Relaxed structures from a DFT study of interstitial Ar in ZrO2 (P21/c)

They can include metastable forms and reference structures, such as a clean host or a free molecule. Learned potentials proposed many of the starting structures, and made any amorphous part.

A periodic cell (ArO48Zr24, charge +1, net moment 1 μB), relaxed in DD-RSH-CAM:
73
Lattice="6.0144 -5.2253 -5.2696 6.0144 5.2253 -5.2696 3.4302 0 10.5104" pbc="T T T"
O 9.514 -2.115 -7.376
O 8.649 1.085 -7.276
Zr 10.436 -0.11 -7.014
Zr 7.321 2.383 -6.325
Ar 8.441 -0.718 -5.586
O 10.988 1.24 -5.453
O 11.17 -1.34 -5.151
O 6.083 -1.307 -5.052
O 6.22 3.919 -5.111
O 8.181 -3.446 -4.632
O 8.103 1.681 -4.43
Zr 9.801 2.795 -4.141
Zr 9.883 -2.522 -3.957
Zr 12.057 0.185 -3.749
Zr 6.863 0.202 -3.597
O 8.544 -1.095 -3.167
O 5.44 -3.886 -2.824
O 10.494 1.275 -2.788
O 5.369 1.303 -2.682
O 5.948 3.938 -2.522
O 5.751 -1.351 -2.422
O 10.956 -1.395 -2.448
O 7.753 -4.25 -1.926
O 12.816 0.864 -1.883
O 2.431 0.743 -1.809
O 7.686 0.913 -1.803
Zr 4.201 -0.273 -1.455
Zr 9.381 -0.269 -1.474
Zr 14.479 -0.312 -1.511
Zr 6.531 -2.829 -1.083
Zr 6.44 2.371 -1.057
O 3.009 -1.726 -0.711
O 8.109 3.539 -0.728
O 8.151 -1.676 -0.648
O 4.878 1.231 -0.065
O 10.045 1.26 -0.112
O 5.354 -1.313 0.179
O 10.51 -1.296 0.169
O 12.377 1.7 0.689
O 7.27 -3.589 0.775
O 7.212 1.668 0.798
Zr 8.947 -2.416 1.132
Zr 8.914 2.793 1.126
Zr 0.98 0.203 1.463
Zr 11.171 0.28 1.495
O 13.028 -0.672 1.625
Zr 6.073 0.144 1.564
O 7.745 -0.961 1.912
O 2.643 -0.89 1.855
O 7.689 4.241 1.883
O 9.614 -3.946 2.483
O 9.622 1.295 2.535
O 4.52 1.286 2.568
O 4.898 -1.38 2.793
O 10.086 -1.386 2.806
O 10.027 3.833 2.765
O 6.815 0.861 3.443
Zr 3.338 -0.262 3.778
Zr 8.497 -0.247 3.793
Zr 10.685 -2.999 4.028
Zr 5.608 -2.871 4.138
Zr 5.64 2.336 4.227
O 7.268 -1.723 4.483
O 7.328 3.43 4.522
O 9.232 -4.011 5.073
O 4.053 1.229 5.154
O 9.227 1.23 5.189
O 4.449 -1.321 5.414
O 6.372 1.643 6.085
Zr 8.031 -2.395 6.36
Zr 8.039 2.793 6.468
Zr 5.164 0.132 6.787
O 6.866 -0.957 7.148

A periodic cell (ArO48Zr24), relaxed in DD-RSH-CAM:
73
Lattice="6.0144 -5.2253 -5.2696 6.0144 5.2253 -5.2696 3.4302 0 10.5104" pbc="T T T"
O 8.586 0.919 -7.151
Zr 10.354 -0.243 -6.933
Zr 7.406 -2.866 -6.422
Zr 7.337 2.402 -6.353
O 9.192 -1.926 -6.246
O 11.136 1.29 -5.526
O 11.449 -1.321 -5.184
O 6.203 3.991 -5.192
O 6.26 -1.279 -5.116
Ar 9.174 0.049 -4.734
O 8.175 -3.601 -4.585
O 7.874 2.008 -4.359
Zr 9.831 -2.483 -4.172
Zr 9.792 2.898 -4.136
Zr 12.135 0.233 -3.808
Zr 6.806 0.191 -3.635
O 8.361 -1.385 -3.048
O 5.403 -3.911 -2.849
O 10.539 1.361 -2.83
O 5.335 1.317 -2.743
O 10.916 -1.336 -2.554
O 5.853 3.858 -2.567
O 5.732 -1.331 -2.48
O 7.737 -4.285 -1.907
O 2.508 0.808 -1.875
O 7.722 0.886 -1.905
O 12.861 0.91 -1.913
Zr 14.559 -0.218 -1.576
Zr 9.375 -0.319 -1.51
Zr 4.206 -0.245 -1.501
Zr 6.594 -2.804 -1.146
Zr 6.507 2.38 -1.103
O 3.047 -1.744 -0.777
O 8.204 3.511 -0.806
O 8.128 -1.573 -0.553
O 10.101 1.247 -0.156
O 4.964 1.239 -0.126
O 10.543 -1.295 0.109
O 5.345 -1.269 0.163
O 7.365 -3.57 0.743
O 7.304 1.654 0.738
O 12.423 1.686 0.726
Zr 8.994 -2.39 1.139
Zr 8.98 2.812 1.082
Zr 0.929 0.224 1.469
Zr 6.1 0.19 1.521
Zr 11.226 0.23 1.506
O 12.964 -0.879 1.763
O 2.667 -0.826 1.842
O 7.77 4.288 1.825
O 7.751 -0.962 1.935
O 9.684 -3.91 2.469
O 4.542 1.334 2.468
O 9.66 1.323 2.485
O 10.12 -1.345 2.749
O 10.091 3.859 2.734
O 4.936 -1.336 2.779
O 6.849 0.905 3.4
Zr 3.386 -0.217 3.743
Zr 8.541 -0.244 3.74
Zr 5.63 -2.861 4.124
Zr 5.656 2.385 4.133
O 7.339 3.508 4.442
O 7.333 -1.718 4.482
O 9.242 -3.947 5.074
O 9.191 1.248 5.126
O 4.1 1.269 5.095
O 4.508 -1.292 5.386
O 6.41 1.71 6.026
Zr 8.097 -2.413 6.321
Zr 8.118 2.823 6.306
Zr 5.224 0.19 6.752
O 6.904 -0.931 7.081

A periodic cell (ArO48Zr24, charge -1, net moment 1 μB), relaxed in DD-RSH-CAM:
73
Lattice="6.0144 -5.2253 -5.2696 6.0144 5.2253 -5.2696 3.4302 0 10.5104" pbc="T T T"
O 8.59 0.913 -7.159
Zr 10.353 -0.243 -6.933
Zr 7.398 -2.86 -6.423
Zr 7.346 2.404 -6.348
O 9.191 -1.93 -6.245
O 11.125 1.288 -5.521
O 6.277 -1.361 -5.193
O 11.439 -1.307 -5.183
O 6.201 3.992 -5.193
Ar 9.137 0.058 -4.739
O 8.173 -3.616 -4.592
O 7.874 2.054 -4.361
Zr 9.829 -2.482 -4.169
Zr 9.785 2.905 -4.145
Zr 12.123 0.23 -3.806
Zr 6.841 0.163 -3.668
O 8.403 -1.468 -3.031
O 5.405 -3.917 -2.855
O 10.526 1.363 -2.831
O 5.312 1.347 -2.713
O 10.94 -1.326 -2.558
O 5.863 3.863 -2.567
O 5.727 -1.373 -2.465
O 7.729 -4.297 -1.897
O 2.502 0.799 -1.871
O 12.856 0.914 -1.907
O 7.704 0.87 -1.816
Zr 14.554 -0.221 -1.569
Zr 9.359 -0.315 -1.528
Zr 4.229 -0.233 -1.519
Zr 6.586 -2.81 -1.144
Zr 6.503 2.365 -1.115
O 3.061 -1.741 -0.787
O 8.212 3.508 -0.808
O 8.125 -1.582 -0.552
O 10.107 1.255 -0.152
O 4.964 1.233 -0.112
O 10.542 -1.291 0.095
O 5.353 -1.265 0.168
O 12.434 1.697 0.725
O 7.359 -3.566 0.757
O 7.29 1.678 0.771
Zr 8.998 -2.387 1.135
Zr 8.976 2.813 1.084
Zr 0.923 0.22 1.465
Zr 6.096 0.197 1.527
Zr 11.24 0.234 1.493
O 12.97 -0.884 1.758
O 2.679 -0.81 1.842
O 7.772 4.3 1.82
O 7.753 -0.955 1.932
O 9.679 -3.906 2.473
O 4.542 1.337 2.481
O 9.667 1.319 2.472
O 10.127 -1.342 2.721
O 10.083 3.859 2.736
O 4.937 -1.335 2.784
O 6.846 0.903 3.409
Zr 3.385 -0.215 3.747
Zr 8.553 -0.24 3.736
Zr 5.631 -2.857 4.132
Zr 5.657 2.394 4.133
O 7.338 3.508 4.441
O 7.317 -1.692 4.484
O 9.235 -3.962 5.071
O 4.095 1.274 5.097
O 9.173 1.28 5.085
O 4.507 -1.285 5.391
O 6.401 1.718 6.031
Zr 8.125 -2.377 6.314
Zr 8.134 2.801 6.319
Zr 5.227 0.193 6.763
O 6.89 -0.929 7.085

A periodic cell (ArO48Zr24, charge -2), relaxed in DD-RSH-CAM:
73
Lattice="6.0144 -5.2253 -5.2696 6.0144 5.2253 -5.2696 3.4302 0 10.5104" pbc="T T T"
O 8.538 0.917 -7.138
Zr 10.239 -0.257 -6.827
Zr 7.387 -2.91 -6.42
Zr 7.348 2.419 -6.433
O 9.022 -1.722 -6.068
O 10.874 1.25 -5.382
O 11.424 -1.279 -5.235
O 6.188 3.966 -5.159
O 6.212 -1.23 -5.102
O 8.05 1.829 -4.525
Zr 9.921 -2.379 -4.19
Zr 9.814 2.851 -4.128
Zr 12.046 0.209 -3.773
Zr 6.978 0.32 -3.825
O 8.949 -0.531 -3.678
Ar 7.615 -2.466 -3.157
O 5.377 1.333 -2.858
O 5.311 -3.935 -2.781
O 10.554 1.411 -2.758
O 11.236 -1.27 -2.61
O 5.758 3.833 -2.565
O 5.578 -1.348 -2.407
O 2.604 1.036 -2.102
O 7.676 0.84 -1.934
O 12.866 0.94 -1.888
O 7.557 -4.523 -1.719
Zr 9.459 -0.295 -1.679
Zr 14.517 -0.208 -1.582
Zr 4.15 -0.187 -1.529
Zr 6.519 2.348 -1.176
Zr 6.398 -2.834 -0.988
O 2.994 -1.659 -0.781
O 8.235 3.406 -0.837
O 8.082 -1.664 -0.718
O 10.128 1.242 -0.16
O 5.006 1.262 -0.194
O 10.529 -1.297 0.089
O 5.303 -1.292 0.187
O 2.299 1.226 0.404
O 7.298 1.682 0.719
O 7.223 -3.48 0.804
O 12.422 1.685 0.75
Zr 8.927 -2.353 1.063
Zr 8.947 2.817 1.055
Zr 0.892 0.152 1.49
Zr 11.187 0.216 1.475
Zr 6.046 0.251 1.514
O 12.867 -0.945 1.821
O 7.823 4.371 1.767
O 2.555 -0.983 1.904
O 7.728 -0.918 1.876
O 9.651 1.35 2.441
O 9.653 -3.872 2.462
O 4.455 1.226 2.466
O 10.062 -1.325 2.729
O 10.093 3.904 2.738
O 4.927 -1.341 2.769
O 6.824 0.942 3.341
Zr 3.332 -0.23 3.736
Zr 8.504 -0.227 3.709
Zr 5.615 -2.838 4.135
Zr 5.544 2.421 4.076
O 7.312 3.558 4.438
O 7.315 -1.678 4.489
O 9.224 1.301 5.045
O 9.228 -3.918 5.105
O 4.008 1.27 5.104
O 4.483 -1.279 5.361
O 6.389 1.678 5.899
Zr 8.05 2.824 6.291
Zr 8.05 -2.375 6.377
Zr 5.165 0.248 6.695
O 6.805 -0.931 7.075

A periodic cell (ArO48Zr24, charge +1, net moment 1 μB), relaxed in HSE06:
73
Lattice="6.0144 -5.2253 -5.2696 6.0144 5.2253 -5.2696 3.4302 0 10.5104" pbc="T T T"
O 8.505 0.873 -7.109
Zr 10.187 -0.204 -6.741
Zr 7.373 2.436 -6.402
O 9.01 -1.792 -5.93
O 10.946 1.302 -5.428
O 6.307 -1.231 -5.222
O 11.394 -1.219 -5.124
O 6.214 3.985 -5.108
O 8.147 1.744 -4.548
Zr 9.865 2.843 -4.226
Zr 9.927 -2.244 -4.071
Zr 6.965 0.269 -3.818
Zr 12.142 0.306 -3.797
Zr 6.745 -5.11 -3.536
O 8.743 -0.741 -3.488
O 7.677 -3.137 -3.15
O 5.409 1.357 -2.845
O 10.567 1.393 -2.793
O 5.205 -3.928 -2.749
O 5.811 -1.297 -2.606
O 11.015 -1.283 -2.536
O 5.731 3.883 -2.463
O 2.623 1.096 -2.108
O 7.718 0.934 -1.889
O 12.904 0.956 -1.896
Zr 4.306 -0.193 -1.685
O 7.568 -4.565 -1.631
Zr 14.578 -0.181 -1.563
Zr 9.44 -0.132 -1.558
Zr 6.552 -2.783 -1.232
Zr 6.559 2.404 -1.126
O 3.073 -1.688 -0.868
O 8.239 -1.658 -0.869
O 8.249 3.516 -0.747
O 5.064 1.317 -0.215
O 10.13 1.322 -0.169
O 5.386 -1.227 0.028
O 10.563 -1.228 0.063
Ar 2.713 0.711 0.296
O 7.25 -3.405 0.735
O 12.488 1.706 0.712
O 7.307 1.758 0.779
Zr 8.963 -2.34 1.002
Zr 8.996 2.873 1.091
Zr 6.098 0.247 1.438
Zr 11.251 0.263 1.456
O 7.802 -0.834 1.761
O 7.816 4.389 1.817
O 12.872 -0.953 1.864
O 2.521 -1.077 1.99
O 9.637 -3.832 2.424
O 4.495 1.375 2.439
O 9.683 1.384 2.452
O 4.993 -1.3 2.68
O 10.092 -1.289 2.65
O 10.137 3.951 2.736
O 6.833 0.931 3.346
Zr 3.44 -0.275 3.729
Zr 8.531 -0.143 3.666
Zr 10.726 -2.703 3.925
Zr 5.681 -2.794 4.106
Zr 5.648 2.418 4.099
O 7.409 -1.699 4.403
O 7.35 3.564 4.426
O 9.43 -3.89 5.125
O 4.069 1.295 5.074
O 9.228 1.309 5.068
O 4.574 -1.257 5.326
O 6.431 1.699 5.896
Zr 8.164 -2.374 6.287
Zr 8.072 2.827 6.313
Zr 5.211 0.268 6.705
O 6.923 -0.895 7.009

A periodic cell (ArO48Zr24, charge +1, net moment 1 μB), relaxed in DD-RSH-CAM:
73
Lattice="6.0144 -5.2253 -5.2696 6.0144 5.2253 -5.2696 3.4302 0 10.5104" pbc="T T T"
O 8.524 0.89 -7.134
Zr 10.188 -0.202 -6.742
Zr 7.381 2.43 -6.408
O 9.001 -1.779 -5.917
O 10.962 1.307 -5.437
O 6.289 -1.23 -5.214
O 11.38 -1.214 -5.111
O 6.193 3.985 -5.095
O 8.158 1.726 -4.569
Zr 9.861 2.843 -4.223
Zr 9.927 -2.226 -4.066
Zr 6.966 0.273 -3.824
Zr 12.148 0.312 -3.797
O 8.736 -0.742 -3.47
O 7.668 -3.11 -3.173
O 5.417 1.352 -2.857
O 5.219 -3.938 -2.757
O 10.585 1.392 -2.803
O 5.798 -1.302 -2.597
O 10.998 -1.28 -2.521
O 5.728 3.886 -2.455
O 2.624 1.095 -2.111
O 7.732 0.957 -1.916
O 12.923 0.984 -1.921
O 7.584 -4.554 -1.664
Zr 4.304 -0.201 -1.682
Zr 14.57 -0.185 -1.559
Zr 9.434 -0.132 -1.555
Zr 6.559 -2.793 -1.236
Zr 6.566 2.395 -1.128
O 8.225 -1.644 -0.854
O 3.065 -1.681 -0.849
O 8.235 3.525 -0.728
O 5.084 1.307 -0.227
O 10.148 1.32 -0.182
O 5.37 -1.23 0.042
O 10.544 -1.23 0.077
Ar 2.727 0.718 0.307
O 7.269 -3.43 0.709
O 7.33 1.723 0.749
O 12.503 1.686 0.69
Zr 8.958 -2.337 1.004
Zr 8.99 2.87 1.093
Zr 6.1 0.247 1.438
Zr 11.259 0.262 1.454
Zr 0.732 0.11 1.734
O 7.783 -0.861 1.788
O 7.796 4.361 1.845
O 12.859 -0.975 1.888
O 2.518 -1.085 1.997
O 9.656 -3.83 2.41
O 4.512 1.386 2.425
O 9.7 1.379 2.438
O 4.976 -1.296 2.696
O 10.077 -1.286 2.663
O 10.118 3.95 2.75
O 6.852 0.961 3.319
Zr 3.426 -0.28 3.737
Zr 8.524 -0.144 3.667
Zr 10.729 -2.703 3.919
Zr 5.683 -2.794 4.105
Zr 5.651 2.415 4.099
O 7.386 -1.668 4.434
O 7.327 3.589 4.456
O 9.442 -3.885 5.113
O 4.088 1.295 5.062
O 9.244 1.313 5.052
O 4.553 -1.261 5.343
O 6.447 1.676 5.879
Zr 8.158 -2.371 6.288
Zr 8.066 2.829 6.314
Zr 5.216 0.269 6.705
O 6.911 -0.913 7.035

A periodic cell (ArO48Zr24, charge +1, atomic moments summing to 0.9 μB), relaxed in r2SCAN:
73
Lattice="6.0144 -5.2253 -5.2696 6.0144 5.2253 -5.2696 3.4302 0 10.5104" pbc="T T T"
O 8.639 1.097 -7.376
Zr 10.322 -0.186 -6.952
Zr 7.367 -2.787 -6.402
O 9.095 -1.692 -6.152
O 11.062 1.325 -5.474
O 11.41 -1.222 -5.252
O 6.322 3.994 -5.228
O 6.231 -1.24 -5.116
Ar 8.717 0.711 -4.981
O 8.144 -3.472 -4.536
Zr 9.869 -2.381 -4.222
Zr 12.111 0.246 -3.835
Zr 6.744 0.119 -3.537
O 8.536 -1.074 -3.285
O 7.682 2.087 -3.145
O 5.404 -3.862 -2.834
O 10.493 1.363 -2.822
O 5.195 1.307 -2.743
O 11.022 -1.303 -2.598
O 5.823 3.933 -2.612
O 5.734 -1.343 -2.468
O 7.711 -4.302 -1.872
O 12.835 0.913 -1.907
O 2.478 0.861 -1.823
Zr 14.55 -0.144 -1.6
O 7.557 0.647 -1.606
Zr 9.463 -0.272 -1.539
Zr 4.173 -0.204 -1.466
Zr 6.549 2.448 -1.23
Zr 6.553 -2.813 -1.126
O 8.25 3.557 -0.882
O 8.253 -1.712 -0.757
O 3 -1.798 -0.671
O 4.922 1.302 -0.153
O 10.07 1.296 -0.191
O 10.603 -1.258 0.048
O 5.388 -1.224 0.137
O 12.438 1.71 0.638
O 7.295 -3.45 0.798
O 7.239 1.836 0.753
Zr 8.968 2.883 1.006
Zr 9.002 -2.351 1.093
Zr 3.907 -2.258 1.197
Zr 11.222 0.266 1.429
Zr 0.947 0.269 1.453
Zr 6.124 0.299 1.467
O 12.945 -0.883 1.722
O 7.814 4.405 1.745
O 7.827 -0.823 1.801
O 2.731 -0.737 1.768
O 9.625 1.391 2.43
O 9.669 -3.84 2.461
O 4.54 1.389 2.48
O 10.101 3.937 2.643
O 5.011 -1.288 2.723
O 10.151 -1.272 2.728
O 6.88 0.94 3.388
Zr 8.57 -0.179 3.71
Zr 3.431 -0.132 3.714
Zr 10.726 2.52 3.927
Zr 5.645 -2.806 4.095
Zr 5.679 2.431 4.101
O 7.362 -1.674 4.407
O 7.423 3.507 4.384
O 9.216 -3.918 5.078
O 4.102 1.324 5.108
O 9.423 1.33 5.136
O 4.563 -1.229 5.326
O 6.468 1.714 5.994
Zr 8.076 -2.399 6.316
Zr 8.168 2.85 6.29
Zr 5.231 0.263 6.725
O 6.865 -0.941 7.12
